Relaxed structures: Hf2Ti2In2AlGa

In Hf2Ti2In2AlGa, every In atom was replaced by Cd or Hg. Each began in the structure of Hf2Ti2In2AlGa, and the atoms and the lattice relaxed within its symmetry.

Hf2Ti2In2AlGa (Pmm2), relaxed in r2SCAN:
{"group": "Pmm2", "cell": {"a": 2.98, "b": 11.891, "c": 8.395}, "sites": [["Al", "2h", 0.5, 0.3776, 0.2388], ["Ga", "2h", 0.5, 0.1293, 0.2388], ["Hf", "1a", 0, 0, 0.005], ["Hf", "1b", 0, 0.5, 0.9961], ["Hf", "2g", 0, 0.2493, 0.9993], ["In", "2h", 0.5, 0.1238, 0.7184], ["In", "2h", 0.5, 0.3739, 0.7173], ["Ti", "1a", 0, 0, 0.4526], ["Ti", "1b", 0, 0.5, 0.4606], ["Ti", "2g", 0, 0.2484, 0.4577]]}

Hf2Ti2In2AlGa (Pmm2), relaxed in PBEsol:
{"group": "Pmm2", "cell": {"a": 2.958, "b": 11.825, "c": 8.309}, "sites": [["Al", "2h", 0.5, 0.3773, 0.2394], ["Ga", "2h", 0.5, 0.1287, 0.2391], ["Hf", "1a", 0, 0, 0.0042], ["Hf", "1b", 0, 0.5, 0.9954], ["Hf", "2g", 0, 0.2493, 0.9989], ["In", "2h", 0.5, 0.1237, 0.718], ["In", "2h", 0.5, 0.3738, 0.7171], ["Ti", "1a", 0, 0, 0.453], ["Ti", "1b", 0, 0.5, 0.4612], ["Ti", "2g", 0, 0.2482, 0.458]]}

Hf2Ti2In2AlGa (Pmm2), relaxed in HSE06:
{"group": "Pmm2", "cell": {"a": 2.977, "b": 11.879, "c": 8.441}, "sites": [["Al", "2h", 0.5, 0.3773, 0.2397], ["Ga", "2h", 0.5, 0.1285, 0.2392], ["Hf", "1a", 0, 0, 0.0041], ["Hf", "1b", 0, 0.5, 0.9975], ["Hf", "2g", 0, 0.2493, 0.9999], ["In", "2h", 0.5, 0.1241, 0.7178], ["In", "2h", 0.5, 0.3742, 0.7166], ["Ti", "1a", 0, 0, 0.4534], ["Ti", "1b", 0, 0.5, 0.4592], ["Ti", "2g", 0, 0.2481, 0.4571]]}

Hf2Ti2Cd2AlGa (Pmm2), relaxed in PBEsol:
{"group": "Pmm2", "cell": {"a": 2.914, "b": 11.535, "c": 8.485}, "sites": [["Al", "2h", 0.5, 0.3769, 0.2387], ["Cd", "2h", 0.5, 0.1236, 0.7191], ["Cd", "2h", 0.5, 0.3737, 0.7184], ["Ga", "2h", 0.5, 0.1285, 0.2387], ["Hf", "1a", 0, 0, 0.005], ["Hf", "1b", 0, 0.5, 0.9957], ["Hf", "2g", 0, 0.2492, 0.9993], ["Ti", "1a", 0, 0, 0.4516], ["Ti", "1b", 0, 0.5, 0.4603], ["Ti", "2g", 0, 0.2484, 0.4569]]}

Hf2Ti2Cd2AlGa (Pmm2), relaxed in HSE06:
{"group": "Pmm2", "cell": {"a": 2.922, "b": 11.662, "c": 8.657}, "sites": [["Al", "2h", 0.5, 0.377, 0.2391], ["Cd", "2h", 0.5, 0.1239, 0.719], ["Cd", "2h", 0.5, 0.3741, 0.7182], ["Ga", "2h", 0.5, 0.1284, 0.2391], ["Hf", "1a", 0, 0, 0.0064], ["Hf", "1b", 0, 0.5, 0.9991], ["Hf", "2g", 0, 0.2495, 0.0019], ["Ti", "1a", 0, 0, 0.4501], ["Ti", "1b", 0, 0.5, 0.4563], ["Ti", "2g", 0, 0.2486, 0.4541]]}

Hf2Ti2Hg2AlGa (Pmm2), relaxed in PBEsol:
{"group": "Pmm2", "cell": {"a": 2.95, "b": 11.8, "c": 8.175}, "sites": [["Al", "2h", 0.5, 0.3773, 0.2394], ["Ga", "2h", 0.5, 0.1292, 0.2385], ["Hf", "1a", 0, 0, 0.0013], ["Hf", "1b", 0, 0.5, 0.988], ["Hf", "2g", 0, 0.249, 0.993], ["Hg", "2h", 0.5, 0.1227, 0.7189], ["Hg", "2h", 0.5, 0.3728, 0.7166], ["Ti", "1a", 0, 0, 0.4563], ["Ti", "1b", 0, 0.5, 0.4686], ["Ti", "2g", 0, 0.2468, 0.4639]]}

Hf2Ti2Hg2AlGa (Pmm2), relaxed in HSE06:
{"group": "Pmm2", "cell": {"a": 2.944, "b": 11.754, "c": 8.447}, "sites": [["Al", "2h", 0.5, 0.3772, 0.2392], ["Ga", "2h", 0.5, 0.1287, 0.239], ["Hf", "1a", 0, 0, 0.002], ["Hf", "1b", 0, 0.5, 0.992], ["Hf", "2g", 0, 0.2494, 0.996], ["Hg", "2h", 0.5, 0.1235, 0.719], ["Hg", "2h", 0.5, 0.3736, 0.7174], ["Ti", "1a", 0, 0, 0.4553], ["Ti", "1b", 0, 0.5, 0.4636], ["Ti", "2g", 0, 0.248, 0.4604]]}

Hf2Ti2Cd2AlGa (Pmm2), held on the lattice of Hf2Ti2In2AlGa, relaxed in r2SCAN:
{"group": "Pmm2", "cell": {"a": 2.979, "b": 11.891, "c": 8.395}, "sites": [["Al", "2h", 0.5, 0.3778, 0.2383], ["Cd", "2h", 0.5, 0.1224, 0.7194], ["Cd", "2h", 0.5, 0.3727, 0.7178], ["Ga", "2h", 0.5, 0.1301, 0.2382], ["Hf", "1a", 0, 0, 0.0065], ["Hf", "1b", 0, 0.5, 0.9927], ["Hf", "2g", 0, 0.2492, 0.9977], ["Ti", "1a", 0, 0, 0.451], ["Ti", "1b", 0, 0.5, 0.4636], ["Ti", "2g", 0, 0.2479, 0.459]]}

Hf2Ti2Cd2AlGa (Pmm2), held on the lattice of Hf2Ti2In2AlGa, relaxed in PBEsol:
{"group": "Pmm2", "cell": {"a": 2.958, "b": 11.825, "c": 8.309}, "sites": [["Al", "2h", 0.5, 0.3775, 0.2389], ["Cd", "2h", 0.5, 0.1224, 0.7191], ["Cd", "2h", 0.5, 0.3726, 0.7175], ["Ga", "2h", 0.5, 0.1295, 0.2385], ["Hf", "1a", 0, 0, 0.0052], ["Hf", "1b", 0, 0.5, 0.9914], ["Hf", "2g", 0, 0.249, 0.9967], ["Ti", "1a", 0, 0, 0.4519], ["Ti", "1b", 0, 0.5, 0.4649], ["Ti", "2g", 0, 0.2475, 0.4599]]}

Hf2Ti2Cd2AlGa (Pmm2), held on the lattice of Hf2Ti2In2AlGa, relaxed in HSE06:
{"group": "Pmm2", "cell": {"a": 2.977, "b": 11.88, "c": 8.442}, "sites": [["Al", "2h", 0.5, 0.3775, 0.2392], ["Cd", "2h", 0.5, 0.1226, 0.719], ["Cd", "2h", 0.5, 0.3729, 0.7171], ["Ga", "2h", 0.5, 0.1294, 0.239], ["Hf", "1a", 0, 0, 0.0073], ["Hf", "1b", 0, 0.5, 0.9943], ["Hf", "2g", 0, 0.2493, 0.9992], ["Ti", "1a", 0, 0, 0.4502], ["Ti", "1b", 0, 0.5, 0.4613], ["Ti", "2g", 0, 0.2478, 0.4574]]}
